Relaxed structures: Cd2Zn4S5Se

In Cd2Zn4S5Se, one Zn atom in 16 (site 1 of 4) was replaced by Al or In. All runs used one cell of 48 atoms, in which the atoms and the lattice relaxed.

Cd2Zn4S5Se (R3m), relaxed in r2SCAN:
{"group": "R3m", "cell": {"a": 3.931, "c": 58.903}, "sites": [["Cd", "3a", 0, 0, 0.4395], ["Cd", "3a", 0, 0, 0.8331], ["S", "3a", 0, 0, 0.3965], ["S", "3a", 0, 0, 0.574], ["S", "3a", 0, 0, 0.6779], ["S", "3a", 0, 0, 0.7905], ["S", "3a", 0, 0, 0.9592], ["Se", "3a", 0, 0, 0.1871], ["Zn", "3a", 0, 0, 0.2285], ["Zn", "3a", 0, 0, 0.6136], ["Zn", "3a", 0, 0, 0.7175], ["Zn", "3a", 0, 0, 0.9989]]}

Cd2Zn4S5Se (R3m), relaxed in PBEsol:
{"group": "R3m", "cell": {"a": 3.904, "c": 58.455}, "sites": [["Cd", "3a", 0, 0, 0.167], ["Cd", "3a", 0, 0, 0.5605], ["S", "3a", 0, 0, 0.0408], ["S", "3a", 0, 0, 0.2095], ["S", "3a", 0, 0, 0.322], ["S", "3a", 0, 0, 0.4261], ["S", "3a", 0, 0, 0.6034], ["Se", "3a", 0, 0, 0.813], ["Zn", "3a", 0, 0, 0.001], ["Zn", "3a", 0, 0, 0.2823], ["Zn", "3a", 0, 0, 0.3864], ["Zn", "3a", 0, 0, 0.7715]]}

Cd2Zn4S5Se (R3m), relaxed in r2SCAN+D3(BJ)-ATM:
{"group": "R3m", "cell": {"a": 3.914, "c": 58.717}, "sites": [["Cd", "3a", 0, 0, 0.1669], ["Cd", "3a", 0, 0, 0.5606], ["S", "3a", 0, 0, 0.0408], ["S", "3a", 0, 0, 0.2094], ["S", "3a", 0, 0, 0.3221], ["S", "3a", 0, 0, 0.426], ["S", "3a", 0, 0, 0.6035], ["Se", "3a", 0, 0, 0.8128], ["Zn", "3a", 0, 0, 0.0011], ["Zn", "3a", 0, 0, 0.2825], ["Zn", "3a", 0, 0, 0.3864], ["Zn", "3a", 0, 0, 0.7714]]}

Al substituting for Zn (site 1 of 4) in Cd2Zn4S5Se (R3m), 1 in 16, relaxed in r2SCAN:
{"group": "R3m", "cell": {"a": 7.889, "c": 58.973}, "sites": [["Al", "3a", 0, 0, 0.386], ["Cd", "3a", 0, 0, 0.1664], ["Cd", "3a", 0, 0, 0.5606], ["Cd", "9b", 0.0001, 0.5, 0.1672], ["Cd", "9b", 0.1673, 0.3345, 0.8938], ["S", "3a", 0, 0, 0.0406], ["S", "3a", 0, 0, 0.2091], ["S", "3a", 0, 0, 0.3221], ["S", "3a", 0, 0, 0.4246], ["S", "3a", 0, 0, 0.6039], ["S", "9b", 0.0001, 0.5001, 0.2096], ["S", "9b", 0.0003, 0.5002, 0.6038], ["S", "9b", 0.0006, 0.5003, 0.3225], ["S", "9b", 0.001, 0.5005, 0.4259], ["S", "9b", 0.0079, 0.5039, 0.041], ["Se", "3a", 0, 0, 0.813], ["Se", "9b", 0.1678, 0.3356, 0.1459], ["Zn", "3a", 0, 0, 0.0005], ["Zn", "3a", 0, 0, 0.282], ["Zn", "3a", 0, 0, 0.7721], ["Zn", "9b", 0.0002, 0.5001, 0.2823], ["Zn", "9b", 0.0014, 0.5007, 0.0002], ["Zn", "9b", 0.005, 0.5025, 0.7717], ["Zn", "9b", 0.1698, 0.3396, 0.7201]]}

Al substituting for Zn (site 1 of 4) in Cd2Zn4S5Se (R3m), 1 in 16, relaxed in PBEsol:
{"group": "R3m", "cell": {"a": 7.838, "c": 58.476}, "sites": [["Al", "3a", 0, 0, 0.3859], ["Cd", "3a", 0, 0, 0.1666], ["Cd", "3a", 0, 0, 0.5606], ["Cd", "9b", 0, 0.5, 0.1673], ["Cd", "9b", 0.1673, 0.3347, 0.8938], ["S", "3a", 0, 0, 0.0406], ["S", "3a", 0, 0, 0.2092], ["S", "3a", 0, 0, 0.3221], ["S", "3a", 0, 0, 0.4249], ["S", "3a", 0, 0, 0.6037], ["S", "9b", 0, 0.5, 0.2097], ["S", "9b", 0.0002, 0.5001, 0.6037], ["S", "9b", 0.0005, 0.5002, 0.3224], ["S", "9b", 0.0011, 0.5005, 0.4261], ["S", "9b", 0.005, 0.5025, 0.041], ["Se", "3a", 0, 0, 0.8132], ["Se", "9b", 0.1678, 0.3357, 0.1461], ["Zn", "3a", 0, 0, 0.0004], ["Zn", "3a", 0, 0, 0.2819], ["Zn", "3a", 0, 0, 0.7721], ["Zn", "9b", 0.0001, 0.5001, 0.2821], ["Zn", "9b", 0.0009, 0.5005, 0.0002], ["Zn", "9b", 0.0045, 0.5022, 0.7717], ["Zn", "9b", 0.1697, 0.3393, 0.7201]]}

Al substituting for Zn (site 1 of 4) in Cd2Zn4S5Se (R3m), 1 in 16, relaxed in r2SCAN+D3(BJ)-ATM:
{"group": "R3m", "cell": {"a": 7.854, "c": 58.781}, "sites": [["Al", "3a", 0, 0, 0.114], ["Cd", "3a", 0, 0, 0.3336], ["Cd", "3a", 0, 0, 0.9392], ["Cd", "9b", 0.0013, 0.5007, 0.9394], ["Cd", "9b", 0.1667, 0.3335, 0.6661], ["S", "3a", 0, 0, 0.0754], ["S", "3a", 0, 0, 0.1779], ["S", "3a", 0, 0, 0.2909], ["S", "3a", 0, 0, 0.4595], ["S", "3a", 0, 0, 0.896], ["S", "9b", 0.1667, 0.3334, 0.6237], ["S", "9b", 0.1668, 0.3336, 0.2294], ["S", "9b", 0.167, 0.3339, 0.5108], ["S", "9b", 0.1672, 0.3345, 0.4074], ["S", "9b", 0.1704, 0.3408, 0.7923], ["Se", "3a", 0, 0, 0.6871], ["Se", "9b", 0.0023, 0.5012, 0.6875], ["Zn", "3a", 0, 0, 0.218], ["Zn", "3a", 0, 0, 0.4994], ["Zn", "3a", 0, 0, 0.728], ["Zn", "9b", 0.0059, 0.5029, 0.1133], ["Zn", "9b", 0.1667, 0.3335, 0.551], ["Zn", "9b", 0.1673, 0.3346, 0.8331], ["Zn", "9b", 0.1691, 0.3382, 0.0617]]}

In substituting for Zn (site 1 of 4) in Cd2Zn4S5Se (R3m), 1 in 16, relaxed in r2SCAN:
{"group": "R3m", "cell": {"a": 7.922, "c": 59.114}, "sites": [["Cd", "3a", 0, 0, 0.168], ["Cd", "3a", 0, 0, 0.5602], ["Cd", "9b", 0.0012, 0.5006, 0.5605], ["Cd", "9b", 0.1675, 0.335, 0.5004], ["In", "3a", 0, 0, 0.3855], ["S", "3a", 0, 0, 0.0405], ["S", "3a", 0, 0, 0.2103], ["S", "3a", 0, 0, 0.3224], ["S", "3a", 0, 0, 0.4289], ["S", "3a", 0, 0, 0.6033], ["S", "9b", 0.1669, 0.3338, 0.5429], ["S", "9b", 0.1671, 0.3341, 0.9368], ["S", "9b", 0.1671, 0.3343, 0.7595], ["S", "9b", 0.1675, 0.335, 0.6547], ["S", "9b", 0.1795, 0.359, 0.3729], ["Se", "3a", 0, 0, 0.8128], ["Se", "9b", 0.0022, 0.5011, 0.8137], ["Zn", "3a", 0, 0, 0.0005], ["Zn", "3a", 0, 0, 0.2824], ["Zn", "3a", 0, 0, 0.7716], ["Zn", "9b", 0.0051, 0.5026, 0.7727], ["Zn", "9b", 0.167, 0.3339, 0.615], ["Zn", "9b", 0.1683, 0.3366, 0.7201], ["Zn", "9b", 0.1691, 0.3383, 0.3331]]}

In substituting for Zn (site 1 of 4) in Cd2Zn4S5Se (R3m), 1 in 16, relaxed in PBEsol:
{"group": "R3m", "cell": {"a": 7.869, "c": 58.622}, "sites": [["Cd", "3a", 0, 0, 0.1679], ["Cd", "3a", 0, 0, 0.5602], ["Cd", "9b", 0.0007, 0.5004, 0.5604], ["Cd", "9b", 0.1675, 0.3349, 0.5006], ["In", "3a", 0, 0, 0.3855], ["S", "3a", 0, 0, 0.0405], ["S", "3a", 0, 0, 0.2102], ["S", "3a", 0, 0, 0.3224], ["S", "3a", 0, 0, 0.4287], ["S", "3a", 0, 0, 0.6032], ["S", "9b", 0.1669, 0.3338, 0.543], ["S", "9b", 0.167, 0.334, 0.7597], ["S", "9b", 0.1671, 0.3342, 0.9367], ["S", "9b", 0.1675, 0.3349, 0.6547], ["S", "9b", 0.179, 0.358, 0.373], ["Se", "3a", 0, 0, 0.8131], ["Se", "9b", 0.0015, 0.5008, 0.8138], ["Zn", "3a", 0, 0, 0.0004], ["Zn", "3a", 0, 0, 0.2822], ["Zn", "3a", 0, 0, 0.7717], ["Zn", "9b", 0.0054, 0.5027, 0.7726], ["Zn", "9b", 0.1669, 0.3338, 0.6149], ["Zn", "9b", 0.1688, 0.3377, 0.3329], ["Zn", "9b", 0.1689, 0.3378, 0.7202]]}

In substituting for Zn (site 1 of 4) in Cd2Zn4S5Se (R3m), 1 in 16, relaxed in r2SCAN+D3(BJ)-ATM:
{"group": "R3m", "cell": {"a": 7.886, "c": 58.931}, "sites": [["Cd", "3a", 0, 0, 0.1681], ["Cd", "3a", 0, 0, 0.5602], ["Cd", "9b", 0.0014, 0.5007, 0.5606], ["Cd", "9b", 0.1676, 0.3351, 0.5004], ["In", "3a", 0, 0, 0.3856], ["S", "3a", 0, 0, 0.0405], ["S", "3a", 0, 0, 0.2103], ["S", "3a", 0, 0, 0.3224], ["S", "3a", 0, 0, 0.429], ["S", "3a", 0, 0, 0.6033], ["S", "9b", 0.1669, 0.3338, 0.5429], ["S", "9b", 0.1671, 0.3342, 0.9368], ["S", "9b", 0.1672, 0.3343, 0.7595], ["S", "9b", 0.1676, 0.3351, 0.6547], ["S", "9b", 0.1797, 0.3594, 0.3728], ["Se", "3a", 0, 0, 0.8127], ["Se", "9b", 0.0025, 0.5013, 0.8137], ["Zn", "3a", 0, 0, 0.0005], ["Zn", "3a", 0, 0, 0.2824], ["Zn", "3a", 0, 0, 0.7715], ["Zn", "9b", 0.0052, 0.5026, 0.7727], ["Zn", "9b", 0.167, 0.3339, 0.615], ["Zn", "9b", 0.1684, 0.3369, 0.7201], ["Zn", "9b", 0.1691, 0.3383, 0.3331]]}
